Sr3MnVO6 (R-3c)

The starting structure is that of Sr3CoZnO6 (R-3c), with Co replaced by V, and Zn replaced by Mn.

Method
VASP relaxed the atoms and the lattice in PBE+U, with PBE PAW potentials (O, V_pv, Mn_pv, Sr_sv), a 520 eV cutoff, Gaussian smearing of 0.05 eV, U = 3.25 eV on V d, U = 3.9 eV on Mn d and 4×4×4 k-points along the computed cell's own vectors. r2SCAN was run once at that geometry, with no U, from the same starting spins. The spins are collinear and spin–orbit coupling is left out, so no moment has an orbital part. An atom's moment is the part within a sphere round it, so the atoms' moments needn't add up to the cell's. In a test, such moments on V to Ni lay typically 0.2 to 0.4 μB from measured ordered moments. In a test, a search of spin orders like the one below ended with antiparallel spins for three in four known antiferromagnets, and with parallel ones for seven in eight ferromagnets.

Computing times, on virtual CPUs of a shared Intel Xeon server
Method | k-points | Work | Runs | Total CPU time
PBE+U (VASP) | 4×4×4 | 1 cell of 22 atoms, relaxed | 6 | 2 h
r2SCAN (VASP) | 4×4×4 | 1 cell of 22 atoms, fixed geometry | 1 | 44 min
A total includes any relaxation, mostly from another method's geometry, and further runs for band edges, spin states, other properties or references, whose cells and meshes can differ.

The PBE+U formation energy is against the pure elements, each relaxed by the same method but with no U on V or Mn. It includes the fitted corrections of Wang et al. (2021) that the Materials Project uses: −0.687 eV for each O, −1.700 eV for each V and −1.668 eV for each Mn. In a test on known compounds, such values lay typically 0.05 eV per atom from measured enthalpies, and over 0.18 in one case of ten. It doesn't show whether the crystal is stable against other compounds.

Results
Net spin moment of the 22-atom cell: PBE+U gives 8.00 μB, r2SCAN gives 8.01 μB
Formation energy: PBE+U gives −2.833 eV/atom
Volume: PBE+U gives 13.99 Å³ per atom

In PBE+U the state given has antiparallel spins that don't cancel, and a gap at the computed k-points. Its spins started with sizes of 3 μB on V and 5 μB on Mn. The crystal was first relaxed from a start with parallel spins, and two other patterns of signs were then tried at that geometry. The lower lay 177 meV per atom of Mn or V below the first state, so it was relaxed in its turn and is the one given. The first had parallel spins, with a net moment of 12.00 μB for this cell. An order that wasn't tried may lie lower. The relaxation kept the symmetry of the atoms and their starting spins. Any distortions of under 0.02 Å were then averaged out.

Structure
The crystal is trigonal (R-3c). Its 22-atom cell in extended XYZ format, in Å:
22
Lattice="4.9026 2.8305 3.6971 -4.9026 2.8305 3.6971 0 -5.661 3.6971" pbc="T T T"
O 0.631 1.472 4.371
O -1.59 -0.19 4.371
O 0.959 -1.282 4.371
O -3.313 -3.02 6.22
O 4.272 -1.359 6.22
O -0.959 4.379 6.22
O -0.631 -1.472 6.72
O 1.59 0.19 6.72
O -0.959 1.282 6.72
O 3.313 3.02 4.872
O -4.272 1.359 4.872
O 0.959 -4.379 4.872
V 0 0 5.546
V 0 0 0
Mn 0 0 2.773
Mn 0 0 8.318
Sr 1.764 -2.606 6.47
Sr 1.375 2.83 6.47
Sr -3.139 -0.225 6.47
Sr -1.375 -2.83 4.621
Sr 3.139 0.225 4.621
Sr -1.764 2.606 4.621

Spin moments in μB, in the same order of atoms:
PBE+U: 0.03 0.03 0.03 0.03 0.03 0.03 0.03 0.03 0.03 0.03 0.03 0.03 −0.94 −0.94 4.55 4.55 0.00 0.00 0.00 0.00 0.00 0.00
r2SCAN: 0.04 0.04 0.04 0.04 0.04 0.04 0.04 0.04 0.04 0.04 0.04 0.04 −0.86 −0.86 4.42 4.42 0.00 0.00 0.00 0.00 0.00 0.00